Relaxed structures: Bi2Se3

In a sheet of Bi2Se3, every Se atom was replaced by S or Te. Each began in the structure of Bi2Se3, and the atoms and the in-plane lattice relaxed within its symmetry.

A sheet of Bi2Se3, relaxed in revTPSS (VASP):
5
Lattice="4.1337 0 0 -2.0669 3.5799 0 0 0 19.9906" pbc="T T F"
Se 0 2.387 6.472
Bi 2.067 1.193 8.046
Se 0 0 9.995
Bi 0 2.387 11.945
Se 2.067 1.193 13.519

A sheet of Bi2Te3, relaxed in revTPSS (VASP):
5
Lattice="4.3631 0 0 -2.1815 3.7785 0 0 0 20.5923" pbc="T T F"
Te 0 2.519 6.506
Bi 2.182 1.26 8.237
Te 0 0 10.296
Bi 0 2.519 12.356
Te 2.182 1.26 14.087

A sheet of Bi2S3, held on the lattice of Bi2Se3, relaxed in PBE+D3(BJ) (GPAW):
5
Lattice="4.1195 0 0 -2.0597 3.5676 0 0 0 19.9906" pbc="T T F"
S 0 2.378 6.789
Bi 2.06 1.189 8.178
S 0 0 9.995
Bi 0 2.378 11.812
S 2.06 1.189 13.201
